Tetragonal Cu2CdS4 from first principles

This crystal was derived from Cu2CdO4 (I41/a) by replacing O by S.

Method
The geometry is from r2SCAN (VASP, 520 eV cutoff) under symmetry constraints. Values from PBEsol (GPAW) and the machine-learned potential SevenNet-l3i5 follow a separate relaxation.

Computing times, on virtual CPUs of a shared Intel Xeon server
Method | k-points | One run
r2SCAN (VASP) | 6×6×6 | not given
r2SCAN (GPAW) | 6×6×6 | 52 min on 8 CPUs
PBEsol (GPAW) | 6×6×6 | 5.2 min on 8 CPUs
SevenNet-l3i5 | n/a | under 1 s on 1 CPU
PBEsol+DMFT (w2dynamics) | 6×6×6 | not given
One run is the wall time to compute the 14-atom cell from scratch, at fixed geometry with those k-points, plus any analysis of its bands, orbitals and charges, which differs between methods. DMFT's k-points and times are for primitive cells, which can have fewer atoms, and one run covers its bands and all the iterations of its loop.

The formation energy's elemental references include the S8 molecule. The density of states is a broadened average over interpolated bands, and can be 20% or more from the value at the Fermi level itself.

Properties
Formation energy (eV/atom): r2SCAN gives −0.224, PBEsol gives −0.164, SevenNet-l3i5 gives −0.116
Volume per atom (Å³): r2SCAN gives 18.20, PBEsol gives 17.61, SevenNet-l3i5 gives 18.91
Density of states within 0.4 eV of E_F (states/eV per atom): r2SCAN gives 0.28, PBEsol gives 0.33

It has no band gap in r2SCAN, and the states at the Fermi level are mainly S p and Cu d. Dynamical mean-field theory (PBEsol+DMFT in w2dynamics; U = 9.4 eV and J = 0.98 eV on Cu d; a static U of 3 eV on S p) describes the paramagnet at 600 K. Such results depend on U and J, and some true Mott insulators stay metals. The paramagnet is a Fermi liquid. It has a mass enhancement of 1.0 and no large unscreened d moment.

Stability
At 0 K, SevenNet-l3i5 finds it unstable, with imaginary vibration at the zone centre (down to 79i cm⁻¹).

Structure
Tetragonal, I41/a (No. 88, origin choice 1), with a = 6.717 Å, c = 11.296 Å
S 16f (0.288, 0.347, 0.1993)
Cu 8c (0, 1/4, 0.1250)
Cd 4b (0, 0, 1/2)